Co10CuPd (Cm)

Co10CuPd was modelled from Co5Ni (Amm2) by replacing 50% of the Ni by Cu in an ordered pattern, then replacing Ni by Pd.

How was it computed?
We optimised the atoms and lattice with plane-wave PBEsol in VASP, keeping the symmetry. We then ran r2SCAN (VASP) and MS-B86bl (VASP) on the result. For comparison we relaxed it with the machine-learned potential PET-OMat-S.

Computing times, on virtual CPUs of a shared Intel Xeon server
Method | k-points | One run
PBEsol (VASP) | 8×8×5 | 2.6 min on 16 CPUs
r2SCAN (VASP) | 8×8×5 | 9.1 min on 16 CPUs
MS-B86bl (VASP) | 8×8×5 | 11 min on 16 CPUs
PET-OMat-S | n/a | under 1 s on 1 CPU
One run is the wall time to compute the 12-atom cell from scratch, at fixed geometry with those k-points, plus any analysis of its bands, orbitals and charges, which differs between methods.

MS-B86bl is a meta-GGA “made simple”, meant for molecules on metals. The density of states is a broadened average over interpolated bands, and can be 20% or more from the value at the Fermi level itself. The spins were started parallel, and another order may lie lower.

Where are the atoms?
The crystal is monoclinic, Cm (No. 8), with a = 4.954 Å, b = 8.046 Å, c = 6.630 Å, β = 100.8°. Its sites are Co 4b (1/4, 0.250, 0.000), 4b (0.081, 1/4, 0.324), 4b (0.419, 0.253, 0.675), 2a (0.698, 0, 0.789), 2a (0.197, 0, 0.791), 2a (0.529, 0, 0.106), 2a (0.024, 0, 0.107); Cu 2a (0.862, 0, 0.448); Pd 2a (0.362, 0, 0.449).

What does the calculation predict?
Property | Method and value
Formation energy (eV/atom) | PBEsol gives 0.057, PET-OMat-S gives 0.052
Spin moment per atom (μB) | PBEsol gives 1.34, r2SCAN gives 1.51, MS-B86bl gives 1.47
Volume per atom (Å³) | PBEsol gives 10.82, PET-OMat-S gives 11.33
Bulk modulus (GPa) | PET-OMat-S gives 175
Density of states within 0.4 eV of E_F (states/eV per atom) | PBEsol gives 0.96, r2SCAN gives 0.79, MS-B86bl gives 0.83

It has no band gap in PBEsol, and the states at the Fermi level are mainly Co d.

What is known of its stability?
At 0 K, PET-OMat-S finds no imaginary vibration in a supercell of 48 atoms. In PBEsol it is unstable against its elements.